Relaxed structures: Ba2CdB2O6

The outermost plane of Ba on both faces of a (100) film of Ba2CdB2O6 was replaced by Ca, Sr or Pb. The film has 22 atoms in its cell. They relaxed, at the in-plane lattice that an earlier step gave it.

A (100) film of Ba2CdB2O6, about 8 Å thick, relaxed in PBEsol (VASP):
22
Lattice="5.3346 0 0 0 6.5206 0 0 0 20.9157" pbc="T T F"
O 0 6.48 6.462
Ba 2.667 0.767 6.676
B 0 6.047 7.738
O 1.228 2.477 8.121
O 4.107 2.477 8.121
Cd 2.667 4.148 8.492
O 1.212 5.863 8.47
O 4.122 5.863 8.47
B 0 2.344 8.761
O 0 2.061 10.136
Ba 2.667 1.181 10.166
Ba 0 4.904 10.75
O 2.667 4.025 10.779
B 2.667 3.741 12.154
O 1.455 0.222 12.446
O 3.879 0.222 12.446
Cd 0 1.937 12.424
O 1.439 3.608 12.795
O 3.895 3.608 12.795
B 2.667 0.038 13.178
Ba 0 5.319 14.239
O 2.667 6.126 14.453

A (100) film of Ba2CdB2O6, about 8 Å thick, relaxed in PBEsol+SOC (our DFT code):
22
Lattice="5.3346 0 0 0 6.5206 0 0 0 20.9157" pbc="T T F"
O 0 6.489 6.474
Ba 2.667 0.769 6.689
B 0 6.047 7.744
O 1.227 2.488 8.133
O 4.108 2.488 8.133
Cd 2.667 4.151 8.497
O 1.211 5.858 8.472
O 4.123 5.858 8.472
B 0 2.349 8.77
O 0 2.056 10.141
Ba 2.667 1.185 10.171
Ba 0 4.901 10.745
O 2.667 4.029 10.775
B 2.667 3.736 12.146
O 1.456 0.227 12.444
O 3.879 0.227 12.444
Cd 0 1.934 12.419
O 1.44 3.597 12.783
O 3.894 3.597 12.783
B 2.667 0.039 13.172
Ba 0 5.316 14.226
O 2.667 6.118 14.442

A (100) film of Ba2CdB2O6, about 8 Å thick, relaxed in r2SCAN (our DFT code):
22
Lattice="5.3346 0 0 0 6.5206 0 0 0 20.9157" pbc="T T F"
O 0 6.448 6.434
Ba 2.667 0.773 6.63
B 0 6.027 7.709
O 1.219 2.488 8.128
O 4.116 2.488 8.128
O 1.205 5.85 8.435
O 4.13 5.85 8.435
Cd 2.667 4.149 8.479
B 0 2.348 8.765
O 0 2.056 10.134
Ba 2.667 1.168 10.163
O 2.667 4.03 10.781
Ba 0 4.917 10.753
B 2.667 3.737 12.151
Cd 0 1.936 12.436
O 1.462 0.235 12.481
O 3.872 0.235 12.481
O 1.448 3.598 12.788
O 3.886 3.598 12.788
B 2.667 0.059 13.207
Ba 0 5.313 14.286
O 2.667 6.158 14.482

A (100) film of Ba2CdB2O6, about 8 Å thick, with Ca for the outermost Ba, relaxed in PBEsol (VASP):
22
Lattice="5.3346 0 0 0 6.5206 0 0 0 20.968" pbc="T T F"
O 0 0.149 6.511
Ca 2.667 0.778 7.088
B 0 6.121 7.719
O 1.245 2.391 8.183
O 4.089 2.391 8.183
Cd 2.667 4.124 8.446
O 1.229 5.872 8.437
O 4.105 5.872 8.437
B 0 2.266 8.806
O 0 2.028 10.194
Ba 2.667 1.211 10.312
Ba 0 4.875 10.656
O 2.667 4.057 10.774
B 2.667 3.819 12.162
O 1.438 0.213 12.531
O 3.897 0.213 12.531
Cd 0 1.962 12.522
O 1.422 3.694 12.785
O 3.913 3.694 12.785
B 2.667 6.485 13.249
Ca 0 5.308 13.88
O 2.667 5.936 14.457

A (100) film of Ba2CdB2O6, about 8 Å thick, with Ca for the outermost Ba, relaxed in PBEsol+SOC (our DFT code):
22
Lattice="5.3346 0 0 0 6.5206 0 0 0 20.968" pbc="T T F"
O 0 0.16 6.521
Ca 2.667 0.779 7.103
B 0 6.121 7.721
O 1.245 2.398 8.195
O 4.09 2.398 8.195
Cd 2.667 4.124 8.448
O 1.229 5.867 8.435
O 4.106 5.867 8.435
B 0 2.268 8.815
O 0 2.022 10.2
Ba 2.667 1.215 10.321
Ba 0 4.87 10.647
O 2.667 4.064 10.768
B 2.667 3.818 12.153
O 1.438 0.219 12.533
O 3.896 0.219 12.533
Cd 0 1.961 12.52
O 1.423 3.687 12.773
O 3.912 3.687 12.773
B 2.667 6.485 13.247
Ca 0 5.307 13.865
O 2.667 5.925 14.447

A (100) film of Ba2CdB2O6, about 8 Å thick, with Ca for the outermost Ba, relaxed in r2SCAN (our DFT code):
22
Lattice="5.3346 0 0 0 6.5206 0 0 0 20.968" pbc="T T F"
O 0 0.144 6.482
Ca 2.667 0.777 7.063
B 0 6.109 7.681
O 1.237 2.396 8.2
O 4.098 2.396 8.2
Cd 2.667 4.121 8.427
O 1.223 5.859 8.392
O 4.112 5.859 8.392
B 0 2.258 8.819
O 0 1.99 10.198
Ba 2.667 1.185 10.316
Ba 0 4.9 10.652
O 2.667 4.095 10.77
B 2.667 3.827 12.149
Cd 0 1.965 12.541
O 1.444 0.227 12.576
O 3.89 0.227 12.576
O 1.431 3.689 12.768
O 3.904 3.689 12.768
B 2.667 6.497 13.287
Ca 0 5.308 13.905
O 2.667 5.942 14.486

A (100) film of Ba2CdB2O6, about 8 Å thick, with Sr for the outermost Ba, relaxed in PBEsol (VASP):
22
Lattice="5.3346 0 0 0 6.5206 0 0 0 20.968" pbc="T T F"
O 0 0.063 6.503
Sr 2.667 0.771 6.896
B 0 6.086 7.746
O 1.236 2.441 8.159
O 4.099 2.441 8.159
Cd 2.667 4.137 8.487
O 1.219 5.866 8.471
O 4.116 5.866 8.471
B 0 2.313 8.791
Ba 2.667 1.196 10.249
O 0 2.05 10.173
Ba 0 4.89 10.719
O 2.667 4.036 10.795
B 2.667 3.773 12.177
O 1.449 0.22 12.497
O 3.886 0.22 12.497
Cd 0 1.949 12.481
O 1.432 3.644 12.809
O 3.903 3.644 12.809
B 2.667 0 13.222
Sr 0 5.315 14.072
O 2.667 6.022 14.465

A (100) film of Ba2CdB2O6, about 8 Å thick, with Sr for the outermost Ba, relaxed in PBEsol+SOC (our DFT code):
22
Lattice="5.3346 0 0 0 6.5206 0 0 0 20.968" pbc="T T F"
O 0 0.073 6.512
Sr 2.667 0.77 6.914
B 0 6.084 7.747
O 1.235 2.446 8.173
O 4.1 2.446 8.173
Cd 2.667 4.135 8.492
O 1.218 5.858 8.468
O 4.116 5.858 8.468
B 0 2.312 8.802
O 0 2.043 10.18
Ba 2.667 1.199 10.257
Ba 0 4.887 10.711
O 2.667 4.043 10.788
B 2.667 3.773 12.166
O 1.449 0.228 12.5
O 3.886 0.228 12.5
Cd 0 1.95 12.476
O 1.433 3.64 12.795
O 3.902 3.64 12.795
B 2.667 0.002 13.221
Sr 0 5.316 14.054
O 2.667 6.013 14.456

A (100) film of Ba2CdB2O6, about 8 Å thick, with Sr for the outermost Ba, relaxed in r2SCAN (our DFT code):
22
Lattice="5.3346 0 0 0 6.5206 0 0 0 20.968" pbc="T T F"
O 0 0.048 6.471
Sr 2.667 0.768 6.867
B 0 6.067 7.707
O 1.227 2.44 8.176
O 4.108 2.44 8.176
O 1.212 5.846 8.426
O 4.122 5.846 8.426
Cd 2.667 4.13 8.473
B 0 2.301 8.803
O 0 2.015 10.177
Ba 2.667 1.17 10.251
Ba 0 4.916 10.717
O 2.667 4.071 10.791
B 2.667 3.785 12.165
O 1.455 0.239 12.542
O 3.88 0.239 12.542
Cd 0 1.956 12.495
O 1.44 3.645 12.792
O 3.894 3.645 12.792
B 2.667 0.019 13.261
Sr 0 5.317 14.101
O 2.667 6.038 14.497

A (100) film of Ba2CdB2O6, about 8 Å thick, with Pb for the outermost Ba, relaxed in PBEsol (VASP):
22
Lattice="5.3346 0 0 0 6.5206 0 0 0 20.968" pbc="T T F"
O 0 0.117 6.523
Pb 2.667 0.813 6.858
B 0 6.134 7.75
O 1.243 2.458 8.195
O 4.092 2.458 8.195
Cd 2.667 4.168 8.456
O 1.224 5.909 8.476
O 4.11 5.909 8.476
B 0 2.297 8.818
Ba 2.667 1.195 10.236
O 0 2.008 10.19
Ba 0 4.891 10.732
O 2.667 4.077 10.778
B 2.667 3.788 12.15
O 1.443 0.177 12.492
O 3.891 0.177 12.492
Cd 0 1.918 12.512
O 1.425 3.628 12.773
O 3.91 3.628 12.773
B 2.667 6.472 13.218
Pb 0 5.273 14.11
O 2.667 5.969 14.445

A (100) film of Ba2CdB2O6, about 8 Å thick, with Pb for the outermost Ba, relaxed in PBEsol+SOC (our DFT code):
22
Lattice="5.3346 0 0 0 6.5206 0 0 0 20.968" pbc="T T F"
O 0 0.125 6.532
Pb 2.667 0.808 6.866
B 0 6.134 7.754
O 1.241 2.469 8.211
O 4.094 2.469 8.211
Cd 2.667 4.168 8.457
O 1.223 5.902 8.475
O 4.112 5.902 8.475
B 0 2.3 8.83
Ba 2.667 1.198 10.237
O 0 1.997 10.196
Ba 0 4.887 10.731
O 2.667 4.089 10.772
B 2.667 3.785 12.138
O 1.444 0.183 12.493
O 3.89 0.183 12.493
Cd 0 1.918 12.511
O 1.426 3.617 12.757
O 3.908 3.617 12.757
B 2.667 6.473 13.214
Pb 0 5.278 14.102
O 2.667 5.96 14.436

A (100) film of Ba2CdB2O6, about 8 Å thick, with Pb for the outermost Ba, relaxed in r2SCAN (our DFT code):
22
Lattice="5.3346 0 0 0 6.5206 0 0 0 20.968" pbc="T T F"
O 0 0.094 6.477
Pb 2.667 0.798 6.826
B 0 6.113 7.698
O 1.233 2.449 8.22
O 4.102 2.449 8.22
Cd 2.667 4.153 8.43
O 1.22 5.89 8.417
O 4.115 5.89 8.417
B 0 2.28 8.839
Ba 2.667 1.169 10.248
O 0 1.965 10.202
Ba 0 4.917 10.72
O 2.667 4.12 10.766
B 2.667 3.805 12.129
Cd 0 1.933 12.538
O 1.447 0.195 12.551
O 3.887 0.195 12.551
O 1.434 3.636 12.748
O 3.9 3.636 12.748
B 2.667 6.493 13.27
Pb 0 5.288 14.142
O 2.667 5.992 14.491
